Sm2NiSnO6 (P4/mmm)

This crystal was derived from La2CoSnO6 (P4/mmm; itself made from LaTiO3 by substitution) by replacing Co by Ni, then replacing La by Sm.

VASP relaxed the cell in PBEsol, with PBE PAW potentials (O, Ni, Sn_d, Sm), a 520 eV cutoff, Gaussian smearing of 0.1 eV. A copy was also relaxed with the machine-learned potential PET-OMat-S.

Computing times, on virtual CPUs of a shared Intel Xeon server
Method | k-points | One run
PBEsol (VASP) | 8×8×4 | 3.6 min on 16 CPUs
PET-OMat-S | n/a | under 1 s on 1 CPU
One run is the wall time to compute the 10-atom cell from scratch, at fixed geometry with those k-points, plus any analysis of its bands, orbitals and charges, which differs between methods.

A machine-learned potential finds that this structure, once disturbed, distorts and gains at least 275 meV per atom. PBEsol often misses the gap of magnetic compounds like this one. PBEsol: Without U the 4f levels lie too near the Fermi level. The density of states is a broadened average over interpolated bands, and can be 20% or more from the value at the Fermi level itself. The spins were started parallel, and another order may lie lower.

Property | PBEsol | PET-OMat-S
Formation energy (eV/atom) | −2.167 | n/a
Spin moment per atom (μB) | 1.06 | n/a
Volume per atom (Å³) | 11.97 | 12.65
Density of states at E_F (states/eV per atom) | 1.73 | n/a

It has no band gap in PBEsol, and the states at the Fermi level are mainly Sm f.

At 0 K, PET-OMat-S finds it unstable, with imaginary vibration at the zone centre (down to 169i cm⁻¹).

The crystal is tetragonal (P4/mmm). Its primitive cell in fractional coordinates:
a, b, c = 3.916, 3.916, 7.802 Å; α, β, γ = 90°, 90°, 90°
O 0.5 0.5 0.7613
O 0 0.5 0
O 0.5 0 0
O 0.5 0.5 0.2387
O 0 0.5 0.5
O 0.5 0 0.5
Ni 0.5 0.5 0
Sn 0.5 0.5 0.5
Sm 0 0 0.7828
Sm 0 0 0.2172